Cubic V3Te from first principles

This crystal was built from Nb3Te (Pm-3n) by replacing Nb by V.

Structure relaxed by r2SCAN in the program VASP. Relaxed separately: PBEsol (VASP) and the machine-learned potential PET-OMAD-S.

Computing times, on virtual CPUs of a shared AMD EPYC server
Method | k-points | One run
r2SCAN (VASP) | 7×7×7 | not given
PBEsol (VASP) | 7×7×7 | not given
MS-PBEl (VASP) | 7×7×7 | not given
PET-OMAD-S | n/a | under 1 s on 1 CPU
PBEsol+DMFT (w2dynamics) | 12×12×12 | 8.7 min on 8 CPUs
One run is the wall time to compute the 8-atom cell from scratch, at fixed geometry with those k-points, plus any analysis of its bands, orbitals and charges, which differs between methods. DMFT's k-points and times are for primitive cells, which can have fewer atoms, and one run covers its bands and all the iterations of its loop.

The thermal expansion is from quasi-harmonic theory to first order, for the perfect crystal. Against 74 measured crystals, r2SCAN's mean coefficient was typically 10% off, and one time in ten 30% or more. PBEsol's was no worse, at 9% and 21%. The phonons were computed in supercells, with k-meshes of their own and a smearing of 0.3 eV. The learned potential's expansion is only a rough guide: typically 10% off PBEsol's, and at times a third or more. A metal's electrons add a small part, which the learned potential leaves out. The heat capacity is that of harmonic phonons and any free electrons at the static lattice, with the work of expansion. Against 65 measured crystals, the heat capacity in r2SCAN or PBEsol was typically 1.5% off, and one time in ten 5% or more.

Cubic, Pm-3n (No. 223), with a = 4.887 Å
V 6c (0, 1/2, 1/4)
Te 2a (0, 0, 0)

Method | Formation energy (eV/atom) | Volume per atom (Å³) | Mean linear thermal expansion coefficient at 300 K (10⁻⁶/K) | Heat capacity at constant pressure at 300 K (J/(K·mol of atoms))
r2SCAN | −0.186 | 14.59 | 8.39 | 23.3
PBEsol | −0.214 | 14.27 | 8.23 | 23.3
PET-OMAD-S | −0.217 | 14.35 | 8.54 | 22.9

It has no band gap in r2SCAN, and the states at the Fermi level are mainly V d. Dynamical mean-field theory (PBEsol+DMFT in w2dynamics; U = 4.9 eV and J = 0.64 eV on V d; a static U of 2 eV on Te p) describes the paramagnet at 600 K. Such results depend on U and J, and some true Mott insulators stay metals. The paramagnet is a Fermi liquid. It has a mass enhancement of 1.3 and no large unscreened d moment.

At 0 K, r2SCAN finds no imaginary vibration at the zone centre.